Zr2NbFe2 (Immm)

Zr2NbFe2 was built from Zr2NbCo2 (Immm) by replacing Co by Fe.

Structure relaxed by PBEsol in a DFT program. Relaxed separately: the hybrid HSE06, the machine-learned potential PET-OMat-S and r2SCAN.

Computing times, on virtual CPUs of a shared AMD EPYC server
Method | k-points | One run
PBEsol | 11×11×11 | 51 s on 1 CPU
r2SCAN | 11×11×11 | 56 s on 1 CPU
HSE06 | 9×9×9 | 48 s on 8 CPUs
PET-OMat-S | n/a | under 1 s on 1 CPU
One run is the wall time to compute the 5-atom cell from scratch, at fixed geometry with those k-points, plus any analysis of its bands, orbitals and charges, which differs between methods.

The properties listed below are for a state with no moment on Fe. HSE06 tends to make a metal's bands too wide and its moments too large, so a GGA is often nearer to measurement. The density of states is a broadened average over interpolated bands, and can be 20% or more from the value at the Fermi level itself.

The crystal is orthorhombic, Immm (No. 71), with a = 3.715 Å, b = 5.298 Å, c = 8.362 Å. Its sites are Fe 4g (0, 0.282, 0); Zr 4i (0, 0, 0.298); Nb 2b (1/2, 0, 0).

Property | PBEsol | HSE06 | PET-OMat-S | r2SCAN
Formation energy (eV/atom) | −0.191 | 0.441 | −0.140 | 0.065
Volume per atom (Å³) | 16.46 | 16.74 | 17.21 | 16.92
Bulk modulus (GPa) | 168 | n/a | 145 | n/a
Density of states at E_F (states/eV per atom) | 0.99 | 0.68 | n/a | 0.92
Shear modulus (GPa) | 30 | n/a | 33 | n/a
Debye temperature from elasticity (K) | 262 | n/a | 273 | n/a
Highest phonon at Γ (cm⁻¹) | 235 | n/a | 218 | 232

It has no band gap in PBEsol, and the states at the Fermi level are mainly Fe d and Zr d. It has none in HSE06 either.

At 0 K, PBEsol finds no imaginary vibration at the zone centre, though r2SCAN finds almost no stiffness against one strain.